Computed properties of TiNbS4 (R-3m)

TiNbS4 was built from HfZrO4 (R-3m; itself made from ZrO2 by substitution) by replacing Hf by Ti, then replacing Zr by Ta, then replacing Ta by Nb, then replacing O by S.

Quantum ESPRESSO relaxed the cell in PBEsol, with GBRV 1.5 ultrasoft PBEsol pseudopotentials, cutoffs of 40 Ry for the orbitals and 320 Ry for the density, and Gaussian smearing of 0.1 eV.

Computing times, on virtual CPUs of a shared server
Method | k-points | One run
PBEsol (Quantum ESPRESSO) | 11×11×11 | 78 s on 8 CPUs
One run is the wall time to compute the 6-atom cell from scratch, at fixed geometry with those k-points, plus any analysis of its bands, orbitals and charges, which differs between methods.

The cell's proportions changed by 34% as it relaxed. A machine-learned potential finds that this structure, once disturbed, distorts and gains at least 177 meV per atom. The density of states is a broadened average over interpolated bands, and can be 20% or more from the value at the Fermi level itself. The formation energy's elemental references include the S8 molecule.

The crystal is trigonal (R-3m). Its primitive cell in POSCAR format:
TiNbS4
1.0
-4.51 0 0
2.255 -3.9058 0
2.255 1.3019 5.4044
S Nb Ti
4 1 1
Direct
0.6966 0.3483 0.0448
0.3005 0.1503 0.4508
0.6995 0.8497 0.5492
0.3034 0.6517 0.9552
0 0.5 0.5
0 0 0

Property | PBEsol
Formation energy (eV/atom) | −0.926
Volume per atom (Å³) | 15.87
Density of states at E_F (states/eV per atom) | 0.60

It has no band gap in PBEsol, and the states at the Fermi level are mainly Nb d, S p and Ti d. The machine-learned potential SevenNet-0 has no result, as it relaxes the crystal to another structure.

A sample of this composition has been made, with a cell that fits P-3m1 (Hotje et al., 2005).